Relaxed structures: RuWO5

The amount of N in strained RuWO5 was varied, by putting it in place of one O atom (next to 1 Ru and 2 W) in cells of 28, 14 and 7 atoms. In each cell the atoms and the lattice normal to the strained plane relaxed.

RuWO5 (Amm2), under -0.75% of biaxial strain in the (100) plane (on the ordered crystal's own axes), relaxed in PBEsol (VASP):
{"group": "Amm2", "cell": {"a": 3.737, "b": 3.88, "c": 12.195}, "sites": [["O", "2a", 0, 0, 0.1829], ["O", "2a", 0, 0, 0.4961], ["O", "2a", 0, 0, 0.8233], ["O", "2b", 0.5, 0, 0.3433], ["O", "2b", 0.5, 0, 0.6531], ["Ru", "2a", 0, 0, 0.6519], ["W", "2a", 0, 0, 0.3494]]}

RuWO5 (Amm2), under -0.75% of biaxial strain in the (100) plane (on the ordered crystal's own axes), relaxed in LDA (Quantum ESPRESSO):
{"group": "Amm2", "cell": {"a": 3.713, "b": 3.88, "c": 12.195}, "sites": [["O", "2a", 0, 0, 0.1835], ["O", "2a", 0, 0, 0.4963], ["O", "2a", 0, 0, 0.8223], ["O", "2b", 0.5, 0, 0.3429], ["O", "2b", 0.5, 0, 0.6533], ["Ru", "2a", 0, 0, 0.6522], ["W", "2a", 0, 0, 0.3496]]}

RuWO5 (Amm2), under -0.75% of biaxial strain in the (100) plane (on the ordered crystal's own axes), relaxed in MS2 (VASP):
{"group": "Amm2", "cell": {"a": 3.747, "b": 3.88, "c": 12.195}, "sites": [["O", "2a", 0, 0, 0.1829], ["O", "2a", 0, 0, 0.4951], ["O", "2a", 0, 0, 0.824], ["O", "2b", 0.5, 0, 0.3428], ["O", "2b", 0.5, 0, 0.6532], ["Ru", "2a", 0, 0, 0.6525], ["W", "2a", 0, 0, 0.3493]]}

RuWO5 (Amm2), under -0.75% of biaxial strain in the (100) plane (on the ordered crystal's own axes), relaxed in OFR2 (VASP):
{"group": "Amm2", "cell": {"a": 3.743, "b": 3.88, "c": 12.195}, "sites": [["O", "2a", 0, 0, 0.1829], ["O", "2a", 0, 0, 0.496], ["O", "2a", 0, 0, 0.8236], ["O", "2b", 0.5, 0, 0.3429], ["O", "2b", 0.5, 0, 0.6532], ["Ru", "2a", 0, 0, 0.6521], ["W", "2a", 0, 0, 0.3494]]}

N substituting for O (next to 1 Ru and 2 W) in RuWO5 (Amm2), under -0.75% of biaxial strain in the (100) plane (on the ordered crystal's own axes), 5% N, relaxed in PBEsol (VASP):
28
Lattice="-6.3986 0.0009 3.7384 5.2228 3.6966 3.7384 -2.3515 7.3948 0.0001" pbc="T T T"
O 0.24 3.131 1.871
O -2.56 4.32 1.857
O -0.925 6.829 1.87
O -3.707 7.937 1.857
O -5.9 1.177 3.738
N -1.738 2.501 3.738
Ru -6.147 3.134 3.742
Ru 0.211 3.121 3.738
O -4.333 3.697 3.739
O 2.066 3.711 3.738
W -2.621 4.204 3.739
W 3.758 4.248 3.738
O -7.077 4.874 3.739
O -0.694 4.881 3.739
O -2.85 6.218 3.739
Ru -7.323 6.831 3.735
Ru -0.923 6.831 3.739
O -5.517 7.42 3.738
O 0.894 7.409 3.739
W 2.592 7.949 3.739
W -3.826 7.995 3.738
O -1.863 8.555 3.738
O 2.317 9.899 3.704
O 3.494 6.198 3.773
O 0.241 3.129 5.606
O -2.557 4.321 5.62
O -0.925 6.832 5.607
O -3.71 7.936 5.62

N substituting for O (next to 1 Ru and 2 W) in RuWO5 (Amm2), under -0.75% of biaxial strain in the (100) plane (on the ordered crystal's own axes), 5% N, relaxed in LDA (SIESTA):
28
Lattice="-6.3986 0.0008 3.7174 5.2228 3.6965 3.7174 -2.3515 7.3948 -0.0001" pbc="T T T"
O -2.555 4.325 1.848
O -3.7 7.935 1.847
O 0.239 3.131 1.86
O -0.928 6.828 1.859
O -5.911 1.174 3.717
N -1.73 2.503 3.717
Ru -6.15 3.133 3.72
Ru 0.211 3.12 3.717
O -4.332 3.697 3.717
O 2.069 3.711 3.717
W -2.623 4.206 3.718
W 3.758 4.248 3.717
O -7.089 4.87 3.717
O -0.705 4.877 3.717
O -2.842 6.221 3.717
Ru -7.326 6.831 3.714
Ru -0.925 6.831 3.717
O -5.517 7.421 3.718
O 0.896 7.41 3.717
W 2.592 7.949 3.717
W -3.827 7.992 3.717
O -1.874 8.552 3.717
O 2.327 9.902 3.681
O 3.503 6.201 3.754
O 0.24 3.128 5.574
O -2.552 4.326 5.587
O -0.929 6.831 5.575
O -3.703 7.934 5.587

N substituting for O (next to 1 Ru and 2 W) in RuWO5 (Amm2), under -0.75% of biaxial strain in the (100) plane (on the ordered crystal's own axes), 10% N, relaxed in PBEsol (VASP):
14
Lattice="1.1758 -3.6974 3.7409 1.1758 -3.6974 -3.7409 5.2228 3.6965 0" pbc="T T T"
O 2.593 -4.257 -1.872
O 5.042 0.58 -1.871
O 2.853 -6.224 0
Ru 2.548 -4.278 0
O 4.402 -3.687 0
W 6.077 -3.113 0
O 1.674 -2.5 0
N 5.848 -1.203 0
Ru 1.418 -0.554 0
O 3.243 0.009 0
W 4.957 0.492 0
O 4.729 2.523 0
O 2.593 -4.257 1.872
O 5.042 0.58 1.871

N substituting for O (next to 1 Ru and 2 W) in RuWO5 (Amm2), under -0.75% of biaxial strain in the (100) plane (on the ordered crystal's own axes), 10% N, relaxed in LDA (SIESTA):
14
Lattice="1.1758 -3.6974 3.7196 1.1758 -3.6974 -3.7196 5.2228 3.6965 0" pbc="T T T"
O 2.593 -4.257 -1.861
O 5.047 0.583 -1.861
O 2.838 -6.228 0
Ru 2.549 -4.278 0
O 4.405 -3.687 0
W 6.078 -3.116 0
O 1.658 -2.505 0
N 5.856 -1.2 0
Ru 1.417 -0.554 0
O 3.245 0.007 0
W 4.955 0.492 0
O 4.738 2.527 0
O 2.593 -4.257 1.861
O 5.047 0.583 1.861

N substituting for O (next to 1 Ru and 2 W) in RuWO5 (Amm2), under -0.75% of biaxial strain in the (100) plane (on the ordered crystal's own axes), 20% N, relaxed in PBEsol (VASP):
7
Lattice="0 0 3.7539 1.1758 -3.6974 0 5.2228 3.6965 0" pbc="T T T"
O 1.682 -2.519 0
Ru 1.361 -0.585 0
O 3.221 0.006 0
W 4.901 0.541 0
N 4.755 2.53 0
O 1.446 -0.558 1.877
O 5.029 0.582 1.877

N substituting for O (next to 1 Ru and 2 W) in RuWO5 (Amm2), under -0.75% of biaxial strain in the (100) plane (on the ordered crystal's own axes), 20% N, relaxed in LDA (Quantum ESPRESSO):
7
Lattice="0 0 3.7281 1.1758 -3.6974 0 5.2228 3.6965 0" pbc="T T T"
O 1.669 -2.523 0
Ru 1.361 -0.585 0
O 3.219 0.006 0
W 4.899 0.54 0
N 4.765 2.533 0
O 1.445 -0.558 1.864
O 5.037 0.584 1.864

N substituting for O (next to 1 Ru and 2 W) in RuWO5 (Amm2), under -0.75% of biaxial strain in the (100) plane (on the ordered crystal's own axes), 20% N, relaxed in MS2 (VASP):
7
Lattice="0 0 3.765 1.1758 -3.6974 0 5.2228 3.6965 0" pbc="T T T"
O 1.677 -2.52 0
Ru 1.362 -0.585 0
O 3.231 0.01 0
W 4.903 0.541 0
N 4.747 2.527 0
O 1.445 -0.558 1.882
O 5.031 0.582 1.882

N substituting for O (next to 1 Ru and 2 W) in RuWO5 (Amm2), under -0.75% of biaxial strain in the (100) plane (on the ordered crystal's own axes), 20% N, relaxed in OFR2 (VASP):
7
Lattice="0 0 3.7598 1.1758 -3.6974 0 5.2228 3.6965 0" pbc="T T T"
O 1.687 -2.517 0
Ru 1.358 -0.586 0
O 3.221 0.007 0
W 4.899 0.54 0
N 4.745 2.527 0
O 1.443 -0.559 1.88
O 5.04 0.585 1.88
